Crystal record: Zr3Au2In (P4/mmm)

The starting structure is a calculated one from the Alexandria database (agm003438486).

Method
VASP relaxed the cell in r2SCAN, with PBE PAW potentials (Zr_sv, In_d, Au), a 450 eV cutoff, Gaussian smearing of 0.1 eV. A copy was also relaxed with PBEsol (Quantum ESPRESSO), the machine-learned potential PET-MAD-S 1.6 and r2SCAN-L (VASP).

Computing times, on virtual CPUs of a shared Intel Xeon server
Method | k-points | One run
r2SCAN (VASP) | 13×13×3 | not given
r2SCAN (GPAW) | 13×13×3 | 2 min on 6 CPUs
PBEsol (Quantum ESPRESSO) | 13×13×3 | not given
MS2 (VASP) | 13×13×3 | not given
r2SCAN-L (VASP) | 13×13×3 | not given
PET-MAD-S 1.6 | n/a | under 1 s on 1 CPU
One run is the wall time to compute the 6-atom cell from scratch, at fixed geometry with those k-points, plus any analysis of its bands, orbitals and charges, which differs between methods.

r2SCAN-L is an orbital-free form of r2SCAN, which takes the density's Laplacian in place of the kinetic energy density. The density of states is a broadened average over interpolated bands, and can be 20% or more from the value at the Fermi level itself.

Structure
{"space_group": "P4/mmm (No. 123)", "abc_angstrom": [3.142, 3.142, 12.372], "angles": [90, 90, 90], "sites": [["Zr", "1a", 0, 0, 0], ["Zr", "2g", 0, 0, 0.3203], ["In", "1d", 0.5, 0.5, 0.5], ["Au", "2h", 0.5, 0.5, 0.1614]]}

Properties
Method | Formation energy (eV/atom) | Volume per atom (Å³) | Bulk modulus (GPa) | Density of states at E_F (states/eV per atom)
r2SCAN | −0.509 | 20.36 | n/a | 0.85
PBEsol | −0.499 | 19.70 | n/a | 0.85
PET-MAD-S 1.6 | −0.473 | 20.36 | 103 | n/a
r2SCAN-L | −0.420 | 20.55 | n/a | 0.92

It has no band gap in r2SCAN, and the states at the Fermi level are mainly Zr d.

Stability
At 0 K, PET-MAD-S 1.6 finds no imaginary vibration in a supercell of 24 atoms.